Relaxed structures: Si

Films of Si with (111) faces were cut to different thicknesses. Hydrogen caps every broken bond. The in-plane lattice was held at the bulk's, and all atoms relaxed.

The (111) surface of Si (Fd-3m), 19.0 Å film, hydrogen-capped, relaxed in PBE (GPAW):
14
Lattice="3.8717 0 0 -1.9358 3.3529 0 0 0 32.5364" pbc="T T F"
H 0 0 6.495
Si 0 0 8.003
Si 1.936 1.118 8.765
Si 1.936 1.118 11.132
Si 0 2.235 11.923
Si 0 2.235 14.293
Si 0 0 15.083
Si 0 0 17.453
Si 1.936 1.118 18.243
Si 1.936 1.118 20.613
Si 0 2.235 21.404
Si 0 2.235 23.771
Si 0 0 24.533
H 0 0 26.041
